Relaxed structures: B6N5P

In B6N5P, every P atom was replaced by As or Sb. Each began in the structure of B6N5P, and the atoms and the lattice relaxed within its symmetry.

B6N5As (R32), unstable to distortion according to a learned potential, relaxed in rev-vdW-DF2 (VASP):
{"group": "R32", "cell": {"a": 4.622, "c": 20.624}, "sites": [["As", "3a", 0, 0, 0], ["B", "9d", 0, 0.3936, 0], ["B", "9e", 0, 0.6666, 0.5], ["N", "6c", 0, 0, 0.3334], ["N", "9e", 0, 0.333, 0.5]]}

B6N5Sb (R32), unstable to distortion according to a learned potential, relaxed in rev-vdW-DF2 (VASP):
{"group": "R32", "cell": {"a": 4.74, "c": 21.277}, "sites": [["B", "9d", 0, 0.4148, 0], ["B", "9e", 0, 0.6667, 0.5], ["N", "6c", 0, 0, 0.3334], ["N", "9e", 0, 0.3329, 0.5], ["Sb", "3a", 0, 0, 0]]}
